Relaxed structures: GeSi4C4Sn

One point defect at a time was put into GeSi4C4Sn: C vacancy (site 1 of 4); C interstitial. The perfect cell has 30 atoms. Its lattice was held, and the atoms relaxed.

GeSi4C4Sn (Cm), relaxed in r2SCAN:
{"group": "Cm", "cell": {"a": 11.187, "b": 3.266, "c": 8.274, "beta": 120.1}, "sites": [["C", "2a", 0.0092, 0, 0.012], ["C", "2a", 0.184, 0, 0.8224], ["C", "2a", 0.2949, 0.5, 0.1882], ["C", "2a", 0.4097, 0, 0.5792], ["Ge", "2a", 0.1129, 0.5, 0.4148], ["Si", "2a", 0.1018, 0.5, 0.6875], ["Si", "2a", 0.1953, 0, 0.0592], ["Si", "2a", 0.3282, 0.5, 0.4403], ["Si", "2a", 0.4747, 0.5, 0.2118], ["Sn", "2a", 0.3893, 0, 0.8346]]}

GeSi4C4Sn (Cm), relaxed in PBE:
{"group": "Cm", "cell": {"a": 11.266, "b": 3.276, "c": 8.336, "beta": 120.15}, "sites": [["C", "2a", 0.0092, 0, 0.0126], ["C", "2a", 0.1833, 0, 0.8242], ["C", "2a", 0.2944, 0.5, 0.1878], ["C", "2a", 0.4108, 0, 0.5775], ["Ge", "2a", 0.1154, 0.5, 0.4181], ["Si", "2a", 0.1025, 0.5, 0.6907], ["Si", "2a", 0.1946, 0, 0.0597], ["Si", "2a", 0.3304, 0.5, 0.4399], ["Si", "2a", 0.4719, 0.5, 0.2077], ["Sn", "2a", 0.3875, 0, 0.8317]]}

A neutral C vacancy (site 1 of 4) in GeSi4C4Sn (Cm), 30-atom cell, relaxed in r2SCAN:
29
Lattice="5.5934 -4.8988 -0.0316 5.5934 4.8988 -0.0316 -4.1086 0 7.1816" pbc="T T T"
Sn 6.166 -3.49 1.105
Sn 6.166 3.49 1.105
Sn 6.136 0 1.154
C 8.38 0 1.225
C 2.841 -1.637 1.256
C 2.841 1.637 1.256
Si 3.168 -3.262 2.21
Si 3.178 0 2.206
Si 3.168 3.262 2.21
C 4.853 -3.258 3.01
C 4.858 0 2.984
C 4.853 3.258 3.01
Si 5.183 -1.634 3.964
Si -0.366 0 3.994
Si 5.183 1.634 3.964
Ge 1.9 -3.397 4.179
Ge 1.934 0 4.169
Ge 1.9 3.397 4.179
Si 2.612 -1.699 5.618
Si 2.612 1.699 5.618
C 4.499 -1.665 5.76
Si -2.813 0 5.824
C -0.9 0 5.812
C 4.499 1.665 5.76
Si -0.427 -1.651 6.747
Si 4.991 0 6.664
Si -0.427 1.651 6.747
C 1.457 -1.729 7.088
C 1.457 1.729 7.088

A neutral C vacancy (site 1 of 4) in GeSi4C4Sn (Cm), 30-atom cell, relaxed in PBE:
29
Lattice="5.6327 -4.9145 -0.0351 5.6327 4.9145 -0.0351 -4.1416 0 7.2339" pbc="T T T"
Sn 6.21 -3.492 1.12
Sn 6.21 3.492 1.12
Sn 6.184 0 1.168
C 8.449 0 1.216
C 2.87 -1.643 1.255
C 2.87 1.643 1.255
Si 3.192 -3.273 2.212
Si 3.2 0 2.207
Si 3.192 3.273 2.212
C 4.874 -3.269 3.037
C 4.877 0 3.008
C 4.874 3.269 3.037
Si 5.201 -1.638 3.992
Si -0.383 0 4.025
Si 5.201 1.638 3.992
Ge 1.903 -3.43 4.195
Ge 1.941 0 4.189
Ge 1.903 3.43 4.195
Si 2.633 -1.715 5.661
Si 2.633 1.715 5.661
C 4.528 -1.673 5.799
C 4.528 1.673 5.799
Si -2.824 0 5.901
C -0.903 0 5.854
Si 5.033 0 6.702
Si -0.428 -1.656 6.79
Si -0.428 1.656 6.79
C 1.464 -1.733 7.133
C 1.464 1.733 7.133

A neutral C interstitial in GeSi4C4Sn (Cm), 30-atom cell, relaxed in r2SCAN:
31
Lattice="5.5934 -4.8988 -0.0316 5.5934 4.8988 -0.0316 -4.1086 0 7.1816" pbc="T T T"
Sn 6.111 -3.27 1.222
C 2.76 -1.597 1.249
Sn 6.101 0 1.166
C 8.336 0 1.21
C 2.76 1.597 1.249
Sn 6.111 3.27 1.222
Si 3.078 -3.22 2.175
Si 3.078 3.22 2.175
Si 3.096 0 2.275
C 4.765 -3.238 2.976
C 4.819 0 3.004
C 4.765 3.238 2.976
Si 5.116 -1.638 3.981
Si -0.873 0 4.022
Si 5.116 1.638 3.981
Ge 1.809 -3.191 4.085
C 8.289 0 4.113
Ge 1.809 3.191 4.085
Ge 1.711 0 4.218
Si 2.586 -1.661 5.647
Si 2.586 1.661 5.647
C 4.512 -1.649 5.803
C 4.512 1.649 5.803
Si -2.815 0 5.925
C -0.949 0 5.964
Si 5.075 0 6.698
Si -0.445 -1.631 6.787
Si -0.445 1.631 6.787
C 1.42 -1.662 7.124
C 6.988 0 7.05
C 1.42 1.662 7.124

A neutral C interstitial in GeSi4C4Sn (Cm), 30-atom cell, relaxed in PBE:
31
Lattice="5.6327 -4.9145 -0.0351 5.6327 4.9145 -0.0351 -4.1416 0 7.2339" pbc="T T T"
Sn 6.158 -3.282 1.236
C 2.79 -1.599 1.247
Sn 6.149 0 1.181
C 8.404 0 1.21
C 2.79 1.599 1.247
Sn 6.158 3.282 1.236
Si 3.1 -3.229 2.177
Si 3.1 3.229 2.177
Si 3.121 0 2.282
C 4.787 -3.25 3.001
C 4.845 0 3.029
C 4.787 3.25 3.001
Si 5.135 -1.644 4.01
Si -0.918 0 4.047
Si 5.135 1.644 4.01
Ge 1.81 -3.189 4.101
C 8.334 0 4.138
Ge 1.81 3.189 4.101
Ge 1.71 0 4.24
Si 2.614 -1.67 5.699
Si 2.614 1.67 5.699
C 4.548 -1.654 5.845
C 4.548 1.654 5.845
Si -2.838 0 5.977
C -0.954 0 5.995
Si 5.114 0 6.743
Si -0.444 -1.636 6.828
Si -0.444 1.636 6.828
C 7.031 0 7.096
C 1.43 -1.666 7.172
C 1.43 1.666 7.172
